Relaxed structures: Ir7Cu

In Ir7Cu, one Cu atom in 4 was replaced by Li or Au. All runs used one cell of 32 atoms, in which the atoms and the lattice relaxed.

Ir7Cu (Fm-3m), relaxed in r2SCAN+SOC:
{"group": "Fm-3m", "cell": {"a": 7.652}, "sites": [["Cu", "4b", 0, 0, 0.5], ["Ir", "4a", 0, 0, 0], ["Ir", "24d", 0, 0.25, 0.25]]}

Li substituting for Cu in Ir7Cu (Fm-3m), 1 in 4, relaxed in r2SCAN:
{"group": "Pm-3m", "cell": {"a": 7.642}, "sites": [["Cu", "3d", 0, 0, 0.5], ["Ir", "1a", 0, 0, 0], ["Ir", "3c", 0, 0.5, 0.5], ["Ir", "12i", 0, 0.2501, 0.2501], ["Ir", "12j", 0.251, 0.251, 0.5], ["Li", "1b", 0.5, 0.5, 0.5]]}

Li substituting for Cu in Ir7Cu (Fm-3m), 1 in 4, relaxed in PBEsol:
{"group": "Pm-3m", "cell": {"a": 7.613}, "sites": [["Cu", "3d", 0, 0, 0.5], ["Ir", "1a", 0, 0, 0], ["Ir", "3c", 0, 0.5, 0.5], ["Ir", "12i", 0, 0.2501, 0.2501], ["Ir", "12j", 0.251, 0.251, 0.5], ["Li", "1b", 0.5, 0.5, 0.5]]}

Li substituting for Cu in Ir7Cu (Fm-3m), 1 in 4, relaxed in r2SCAN+SOC:
{"group": "Pm-3m", "cell": {"a": 7.646}, "sites": [["Cu", "3d", 0, 0, 0.5], ["Ir", "1a", 0, 0, 0], ["Ir", "3c", 0, 0.5, 0.5], ["Ir", "12i", 0, 0.25, 0.25], ["Ir", "12j", 0.2509, 0.2509, 0.5], ["Li", "1b", 0.5, 0.5, 0.5]]}

Li substituting for Cu in Ir7Cu (Fm-3m), 1 in 4, relaxed in HSE06:
{"group": "Pm-3m", "cell": {"a": 7.609}, "sites": [["Cu", "3d", 0, 0, 0.5], ["Ir", "1a", 0, 0, 0], ["Ir", "3c", 0, 0.5, 0.5], ["Ir", "12i", 0, 0.2501, 0.2501], ["Ir", "12j", 0.2511, 0.2511, 0.5], ["Li", "1b", 0.5, 0.5, 0.5]]}

Au substituting for Cu in Ir7Cu (Fm-3m), 1 in 4, relaxed in r2SCAN:
{"group": "Pm-3m", "cell": {"a": 7.674}, "sites": [["Au", "1b", 0.5, 0.5, 0.5], ["Cu", "3d", 0, 0, 0.5], ["Ir", "1a", 0, 0, 0], ["Ir", "3c", 0, 0.5, 0.5], ["Ir", "12i", 0, 0.2497, 0.2497], ["Ir", "12j", 0.2456, 0.2456, 0.5]]}

Au substituting for Cu in Ir7Cu (Fm-3m), 1 in 4, relaxed in PBEsol:
{"group": "Pm-3m", "cell": {"a": 7.644}, "sites": [["Au", "1b", 0.5, 0.5, 0.5], ["Cu", "3d", 0, 0, 0.5], ["Ir", "1a", 0, 0, 0], ["Ir", "3c", 0, 0.5, 0.5], ["Ir", "12i", 0, 0.2497, 0.2497], ["Ir", "12j", 0.2459, 0.2459, 0.5]]}

Au substituting for Cu in Ir7Cu (Fm-3m), 1 in 4, relaxed in r2SCAN+SOC:
{"group": "Pm-3m", "cell": {"a": 7.678}, "sites": [["Au", "1b", 0.5, 0.5, 0.5], ["Cu", "3d", 0, 0, 0.5], ["Ir", "1a", 0, 0, 0], ["Ir", "3c", 0, 0.5, 0.5], ["Ir", "12i", 0, 0.2498, 0.2498], ["Ir", "12j", 0.2455, 0.2455, 0.5]]}

Au substituting for Cu in Ir7Cu (Fm-3m), 1 in 4, relaxed in HSE06:
{"group": "Pm-3m", "cell": {"a": 7.641}, "sites": [["Au", "1b", 0.5, 0.5, 0.5], ["Cu", "3d", 0, 0, 0.5], ["Ir", "1a", 0, 0, 0], ["Ir", "3c", 0, 0.5, 0.5], ["Ir", "12i", 0, 0.2497, 0.2497], ["Ir", "12j", 0.2459, 0.2459, 0.5]]}
